Relaxed structures: CaAu5Si2

In CaAu5Si2, every Si atom was replaced by Ga, Ge or Pb. Each began in the structure of CaAu5Si2, and the atoms and the lattice relaxed within its symmetry.

CaAu5Ga2 (Immm), relaxed in PBEsol:
{"group": "Immm", "cell": {"a": 3.933, "b": 7.425, "c": 10.379}, "sites": [["Au", "2d", 0, 0.5, 0], ["Au", "8l", 0, 0.203, 0.3618], ["Ca", "2a", 0, 0, 0], ["Ga", "4j", 0, 0.5, 0.2519]]}

CaAu5Ge2 (Immm), unstable to distortion according to a learned potential, relaxed in PBEsol:
{"group": "Immm", "cell": {"a": 4.195, "b": 7.228, "c": 10.271}, "sites": [["Au", "2d", 0, 0.5, 0], ["Au", "8l", 0, 0.2001, 0.363], ["Ca", "2a", 0, 0, 0], ["Ge", "4j", 0, 0.5, 0.2489]]}

CaAu5Pb2 (Immm), unstable to distortion according to a learned potential, relaxed in PBEsol:
{"group": "Immm", "cell": {"a": 3.979, "b": 6.641, "c": 13.667}, "sites": [["Au", "2d", 0, 0.5, 0], ["Au", "8l", 0, 0.2173, 0.3952], ["Ca", "2a", 0, 0, 0], ["Pb", "4j", 0, 0.5, 0.2392]]}

CaAu5Ga2 (Immm), held on the lattice of CaAu5Si2, relaxed in r2SCAN:
{"group": "Immm", "cell": {"a": 4.26, "b": 7.136, "c": 10.019}, "sites": [["Au", "2d", 0, 0.5, 0], ["Au", "8l", 0, 0.1964, 0.3599], ["Ca", "2a", 0, 0, 0], ["Ga", "4j", 0, 0.5, 0.2519]]}

CaAu5Ga2 (Immm), held on the lattice of CaAu5Si2, relaxed in PBEsol:
{"group": "Immm", "cell": {"a": 4.188, "b": 7.113, "c": 9.974}, "sites": [["Au", "2d", 0, 0.5, 0], ["Au", "8l", 0, 0.1957, 0.36], ["Ca", "2a", 0, 0, 0], ["Ga", "4j", 0, 0.5, 0.253]]}
